Relaxed structures: LaNi2Al5

In LaNi2Al5, one Ni atom in 8 was replaced by Mn, Cu or Zn. All runs used one cell of 32 atoms, in which the atoms and the lattice relaxed.

LaNi2Al5 (Immm), relaxed in r2SCAN:
{"group": "Immm", "cell": {"a": 4.014, "b": 7.011, "c": 9.663}, "sites": [["Al", "2d", 0, 0.5, 0], ["Al", "8l", 0, 0.1888, 0.3385], ["La", "2a", 0, 0, 0], ["Ni", "4j", 0, 0.5, 0.2351]]}

LaNi2Al5 (Immm), relaxed in HSE06:
{"group": "Immm", "cell": {"a": 4.022, "b": 6.975, "c": 9.691}, "sites": [["Al", "2d", 0, 0.5, 0], ["Al", "8l", 0, 0.1903, 0.3389], ["La", "2a", 0, 0, 0], ["Ni", "4j", 0, 0.5, 0.2327]]}

Mn substituting for Ni in LaNi2Al5 (Immm), 1 in 8, spin-polarized, relaxed in r2SCAN:
{"group": "Fmm2", "cell": {"a": 8.035, "b": 14.141, "c": 19.341}, "sites": [["Al", "4a", 0, 0, 0.0014], ["Al", "4a", 0, 0, 0.501], ["Al", "8b", 0.25, 0.25, 0.2493], ["Al", "8c", 0, 0.1547, 0.8299], ["Al", "8c", 0, 0.1558, 0.6691], ["Al", "8c", 0, 0.1566, 0.1689], ["Al", "8c", 0, 0.1602, 0.3285], ["Al", "16e", 0.2473, 0.0957, 0.9205], ["Al", "16e", 0.2488, 0.0941, 0.0817], ["La", "8c", 0, 0.2483, 0.4998], ["La", "8d", 0.2499, 0, 0.2505], ["Mn", "4a", 0, 0, 0.3776], ["Ni", "4a", 0, 0, 0.1193], ["Ni", "4a", 0, 0, 0.6183], ["Ni", "4a", 0, 0, 0.8833], ["Ni", "8b", 0.25, 0.25, 0.1316], ["Ni", "8b", 0.25, 0.25, 0.3676]]}

Mn substituting for Ni in LaNi2Al5 (Immm), 1 in 8, spin-polarized, relaxed in PBEsol:
{"group": "Fmm2", "cell": {"a": 7.973, "b": 14.069, "c": 19.222}, "sites": [["Al", "4a", 0, 0, 0.0014], ["Al", "4a", 0, 0, 0.4998], ["Al", "8b", 0.25, 0.25, 0.2495], ["Al", "8c", 0, 0.1551, 0.6696], ["Al", "8c", 0, 0.1551, 0.8298], ["Al", "8c", 0, 0.1561, 0.1695], ["Al", "8c", 0, 0.1567, 0.3287], ["Al", "16e", 0.2483, 0.0952, 0.4201], ["Al", "16e", 0.2487, 0.0946, 0.0809], ["La", "8c", 0, 0.2495, 0.4993], ["La", "8d", 0.2479, 0, 0.2517], ["Mn", "4a", 0, 0, 0.3792], ["Ni", "4a", 0, 0, 0.1202], ["Ni", "4a", 0, 0, 0.6181], ["Ni", "4a", 0, 0, 0.8828], ["Ni", "8b", 0.25, 0.25, 0.1311], ["Ni", "8b", 0.25, 0.25, 0.3681]]}

Mn substituting for Ni in LaNi2Al5 (Immm), 1 in 8, spin-polarized, relaxed in HSE06 (doubtful):
{"group": "Fmm2", "cell": {"a": 8.064, "b": 14.096, "c": 19.423}, "sites": [["Al", "4a", 0, 0, 0.002], ["Al", "4a", 0, 0, 0.5018], ["Al", "8b", 0.25, 0.25, 0.2491], ["Al", "8c", 0, 0.1527, 0.8291], ["Al", "8c", 0, 0.1551, 0.6692], ["Al", "8c", 0, 0.156, 0.1691], ["Al", "8c", 0, 0.1628, 0.3271], ["Al", "16e", 0.2436, 0.0972, 0.9219], ["Al", "16e", 0.2484, 0.0947, 0.0817], ["La", "8c", 0, 0.247, 0.5002], ["La", "8d", 0.2487, 0, 0.7495], ["Mn", "4a", 0, 0, 0.3764], ["Ni", "4a", 0, 0, 0.1185], ["Ni", "4a", 0, 0, 0.6176], ["Ni", "4a", 0, 0, 0.8848], ["Ni", "8b", 0.25, 0.25, 0.1327], ["Ni", "8b", 0.25, 0.25, 0.3664]]}

Cu substituting for Ni in LaNi2Al5 (Immm), 1 in 8, relaxed in r2SCAN:
{"group": "Fmm2", "cell": {"a": 8.032, "b": 14.07, "c": 19.32}, "sites": [["Al", "4a", 0, 0, 0.0006], ["Al", "4a", 0, 0, 0.5005], ["Al", "8b", 0.25, 0.25, 0.2497], ["Al", "8c", 0, 0.1545, 0.83], ["Al", "8c", 0, 0.1557, 0.1695], ["Al", "8c", 0, 0.1558, 0.6694], ["Al", "8c", 0, 0.159, 0.3295], ["Al", "16e", 0.2467, 0.0954, 0.9205], ["Al", "16e", 0.2497, 0.0943, 0.5808], ["Cu", "4a", 0, 0, 0.3791], ["La", "8c", 0, 0.25, 0.5007], ["La", "8d", 0.2492, 0, 0.7492], ["Ni", "4a", 0, 0, 0.1179], ["Ni", "4a", 0, 0, 0.6181], ["Ni", "4a", 0, 0, 0.8828], ["Ni", "8b", 0.25, 0.25, 0.1321], ["Ni", "8b", 0.25, 0.25, 0.3677]]}

Cu substituting for Ni in LaNi2Al5 (Immm), 1 in 8, relaxed in PBEsol:
{"group": "Fmm2", "cell": {"a": 7.99, "b": 14.032, "c": 19.211}, "sites": [["Al", "4a", 0, 0, 0.0006], ["Al", "4a", 0, 0, 0.5003], ["Al", "8b", 0.25, 0.25, 0.2497], ["Al", "8c", 0, 0.154, 0.8293], ["Al", "8c", 0, 0.1552, 0.1701], ["Al", "8c", 0, 0.1553, 0.67], ["Al", "8c", 0, 0.1585, 0.3291], ["Al", "16e", 0.2468, 0.0959, 0.9212], ["Al", "16e", 0.2497, 0.0947, 0.5801], ["Cu", "4a", 0, 0, 0.3785], ["La", "8c", 0, 0.25, 0.5008], ["La", "8d", 0.2492, 0, 0.7492], ["Ni", "4a", 0, 0, 0.1186], ["Ni", "4a", 0, 0, 0.6186], ["Ni", "4a", 0, 0, 0.8822], ["Ni", "8b", 0.25, 0.25, 0.1314], ["Ni", "8b", 0.25, 0.25, 0.3683]]}

Cu substituting for Ni in LaNi2Al5 (Immm), 1 in 8, relaxed in HSE06:
{"group": "Fmm2", "cell": {"a": 8.05, "b": 14.022, "c": 19.356}, "sites": [["Al", "4a", 0, 0, 0.0007], ["Al", "4a", 0, 0, 0.5005], ["Al", "8b", 0.25, 0.25, 0.2497], ["Al", "8c", 0, 0.1536, 0.8296], ["Al", "8c", 0, 0.1551, 0.6696], ["Al", "8c", 0, 0.1552, 0.1697], ["Al", "8c", 0, 0.1593, 0.3292], ["Al", "16e", 0.2462, 0.0962, 0.9209], ["Al", "16e", 0.2497, 0.0948, 0.5807], ["Cu", "4a", 0, 0, 0.3793], ["La", "8c", 0, 0.2498, 0.5008], ["La", "8d", 0.2494, 0, 0.7493], ["Ni", "4a", 0, 0, 0.1171], ["Ni", "4a", 0, 0, 0.6171], ["Ni", "4a", 0, 0, 0.8839], ["Ni", "8b", 0.25, 0.25, 0.133], ["Ni", "8b", 0.25, 0.25, 0.3667]]}

Zn substituting for Ni in LaNi2Al5 (Immm), 1 in 8, relaxed in r2SCAN:
{"group": "Fmm2", "cell": {"a": 8.049, "b": 14.126, "c": 19.313}, "sites": [["Al", "4a", 0, 0, 0.0014], ["Al", "4a", 0, 0, 0.5012], ["Al", "8b", 0.25, 0.25, 0.2495], ["Al", "8c", 0, 0.1531, 0.8295], ["Al", "8c", 0, 0.156, 0.1696], ["Al", "8c", 0, 0.156, 0.6694], ["Al", "8c", 0, 0.163, 0.3282], ["Al", "16e", 0.2434, 0.0964, 0.9219], ["Al", "16e", 0.2497, 0.0941, 0.581], ["La", "8c", 0, 0.2497, 0.5012], ["La", "8d", 0.2481, 0, 0.7483], ["Ni", "4a", 0, 0, 0.1187], ["Ni", "4a", 0, 0, 0.6187], ["Ni", "4a", 0, 0, 0.8834], ["Ni", "8b", 0.25, 0.25, 0.1317], ["Ni", "8b", 0.25, 0.25, 0.3678], ["Zn", "4a", 0, 0, 0.3746]]}

Zn substituting for Ni in LaNi2Al5 (Immm), 1 in 8, relaxed in PBEsol:
{"group": "Fmm2", "cell": {"a": 8.004, "b": 14.093, "c": 19.206}, "sites": [["Al", "4a", 0, 0, 0.0015], ["Al", "4a", 0, 0, 0.5008], ["Al", "8b", 0.25, 0.25, 0.2495], ["Al", "8c", 0, 0.1526, 0.8287], ["Al", "8c", 0, 0.1555, 0.6699], ["Al", "8c", 0, 0.1556, 0.1701], ["Al", "8c", 0, 0.1627, 0.328], ["Al", "16e", 0.2435, 0.097, 0.9226], ["Al", "16e", 0.2497, 0.0945, 0.5804], ["La", "8c", 0, 0.2497, 0.5013], ["La", "8d", 0.2481, 0, 0.7482], ["Ni", "4a", 0, 0, 0.1195], ["Ni", "4a", 0, 0, 0.6191], ["Ni", "4a", 0, 0, 0.8829], ["Ni", "8b", 0.25, 0.25, 0.131], ["Ni", "8b", 0.25, 0.25, 0.3684], ["Zn", "4a", 0, 0, 0.3737]]}

Zn substituting for Ni in LaNi2Al5 (Immm), 1 in 8, relaxed in HSE06:
{"group": "Fmm2", "cell": {"a": 8.066, "b": 14.091, "c": 19.34}, "sites": [["Al", "4a", 0, 0, 0.0016], ["Al", "4a", 0, 0, 0.5013], ["Al", "8b", 0.25, 0.25, 0.2494], ["Al", "8c", 0, 0.1521, 0.829], ["Al", "8c", 0, 0.1553, 0.6696], ["Al", "8c", 0, 0.1555, 0.1697], ["Al", "8c", 0, 0.1636, 0.3278], ["Al", "16e", 0.243, 0.0972, 0.9221], ["Al", "16e", 0.2497, 0.0946, 0.5811], ["La", "8c", 0, 0.2496, 0.5012], ["La", "8d", 0.2484, 0, 0.7484], ["Ni", "4a", 0, 0, 0.118], ["Ni", "4a", 0, 0, 0.6179], ["Ni", "4a", 0, 0, 0.8846], ["Ni", "8b", 0.25, 0.25, 0.1325], ["Ni", "8b", 0.25, 0.25, 0.3669], ["Zn", "4a", 0, 0, 0.3745]]}
